ZrTa2Si2 (P4/mbm)

The starting structure is a calculated one from the Open Quantum Materials Database.

Method
Structure relaxed by r2SCAN in our DFT code. Relaxed separately: PBEsol (our DFT code) and the machine-learned potential MACE-MPA-0.

Computing times, on virtual CPUs of a shared Intel Xeon server
Method | k-points | One run
r2SCAN (our DFT code) | 5×5×9 | 61 s on 1 CPU
r2SCAN (VASP) | 5×5×9 | not given
PBEsol (our DFT code) | 5×5×9 | 45 s on 1 CPU
r2SCAN+D3(BJ)-ATM+SOC (our DFT code) | 5×5×9 | 2 min on 1 CPU
HSE06 (our DFT code) | 5×5×9 | 64 s on 6 CPUs
MACE-MPA-0 | n/a | under 1 s on 1 CPU
One run is the wall time to compute the 10-atom cell from scratch, at fixed geometry with those k-points, plus any analysis of its bands, orbitals and charges, which differs between methods.

The density of states is a broadened average over interpolated bands, and can be 20% or more from the value at the Fermi level itself.

Structure
The crystal is tetragonal (P4/mbm). Its primitive cell in extended XYZ format, in Å:
10
Lattice="6.8774 0 0 0 6.8774 0 0 0 3.4856" pbc="T T T"
Si 2.581 6.02 0
Si 4.296 0.857 0
Si 0.857 2.581 0
Si 6.02 4.296 0
Zr 0 0 0
Zr 3.439 3.439 0
Ta 1.168 4.606 1.743
Ta 5.71 2.271 1.743
Ta 2.271 1.168 1.743
Ta 4.606 5.71 1.743

Properties
Property | r2SCAN | PBEsol | MACE-MPA-0
Formation energy (eV/atom) | −0.685 | −0.707 | −0.614
Volume per atom (Å³) | 16.49 | 16.24 | 16.39
Bulk modulus (GPa) | n/a | 194 | 163
Density of states at E_F (states/eV per atom) | 0.21 | 0.25 | n/a
Shear modulus (GPa) | n/a | 123 | 110
Debye temperature from elasticity (K) | n/a | 449 | 423
Highest phonon at Γ (cm⁻¹) | n/a | 459 | 368

It has no band gap in r2SCAN, and the states at the Fermi level are mainly Ta d and Zr d. It has none in HSE06 either.

Stability
At 0 K, PBEsol finds no imaginary vibration at the zone centre.